Relaxed structures: YbPo

In YbPo, every Yb atom was replaced by La or Lu. Each began in the structure of YbPo, and the atoms and the lattice relaxed within its symmetry.

YbPo (Fm-3m), relaxed in r2SCAN (our DFT code):
{"group": "Fm-3m", "cell": {"a": 6.463}, "sites": [["Po", "4a", 0, 0, 0], ["Yb", "4b", 0, 0, 0.5]]}

YbPo (Fm-3m), relaxed in PBEsol (our DFT code):
{"group": "Fm-3m", "cell": {"a": 6.354}, "sites": [["Po", "4a", 0, 0, 0], ["Yb", "4b", 0, 0, 0.5]]}

YbPo (Fm-3m), relaxed in optB88-vdW (VASP):
{"group": "Fm-3m", "cell": {"a": 6.432}, "sites": [["Po", "4a", 0, 0, 0], ["Yb", "4b", 0, 0, 0.5]]}

YbPo (Fm-3m), relaxed in TM (VASP):
{"group": "Fm-3m", "cell": {"a": 6.352}, "sites": [["Po", "4a", 0, 0, 0], ["Yb", "4b", 0, 0, 0.5]]}

YbPo (Fm-3m), relaxed in r2SCAN+SOC (VASP):
{"group": "Fm-3m", "cell": {"a": 6.425}, "sites": [["Po", "4a", 0, 0, 0], ["Yb", "4b", 0, 0, 0.5]]}

LaPo (Fm-3m), relaxed in optB88-vdW (VASP):
{"group": "Fm-3m", "cell": {"a": 6.631}, "sites": [["La", "4b", 0, 0, 0.5], ["Po", "4a", 0, 0, 0]]}

LaPo (Fm-3m), relaxed in r2SCAN+SOC (VASP):
{"group": "Fm-3m", "cell": {"a": 6.644}, "sites": [["La", "4b", 0, 0, 0.5], ["Po", "4a", 0, 0, 0]]}

LuPo (Fm-3m), relaxed in optB88-vdW (VASP):
{"group": "Fm-3m", "cell": {"a": 6.227}, "sites": [["Lu", "4b", 0, 0, 0.5], ["Po", "4a", 0, 0, 0]]}

LuPo (Fm-3m), relaxed in TM (VASP):
{"group": "Fm-3m", "cell": {"a": 6.146}, "sites": [["Lu", "4b", 0, 0, 0.5], ["Po", "4a", 0, 0, 0]]}

LuPo (Fm-3m), relaxed in r2SCAN+SOC (VASP):
{"group": "Fm-3m", "cell": {"a": 6.222}, "sites": [["Lu", "4b", 0, 0, 0.5], ["Po", "4a", 0, 0, 0]]}
